Relaxed structures: WNi

One point defect at a time was put into WNi: Ni vacancy; W vacancy. The perfect cell has 32 atoms. Its lattice was held, and the atoms relaxed.

A neutral Ni vacancy in WNi (P4/mmm), 32-atom cell, relaxed in PBEsol (VASP):
{"group": "I4/mmm", "cell": {"a": 7.5, "c": 14.754}, "sites": [["Ni", "2a", 0, 0, 0], ["Ni", "4c", 0, 0.5, 0], ["Ni", "4d", 0, 0.5, 0.25], ["Ni", "4e", 0, 0, 0.2505], ["Ni", "8f", 0.25, 0.25, 0.25], ["Ni", "8h", 0.241, 0.241, 0], ["W", "16n", 0, 0.2466, 0.3792], ["W", "16n", 0, 0.2508, 0.1263]]}

A neutral W vacancy in WNi (P4/mmm), 32-atom cell, relaxed in PBEsol (VASP):
{"group": "I4/mmm", "cell": {"a": 7.5, "c": 14.754}, "sites": [["Ni", "16n", 0, 0.2484, 0.1248], ["Ni", "16n", 0, 0.2504, 0.3767], ["W", "2b", 0, 0, 0.5], ["W", "4c", 0, 0.5, 0], ["W", "4d", 0, 0.5, 0.25], ["W", "4e", 0, 0, 0.25], ["W", "8f", 0.25, 0.25, 0.25], ["W", "8h", 0.242, 0.242, 0]]}
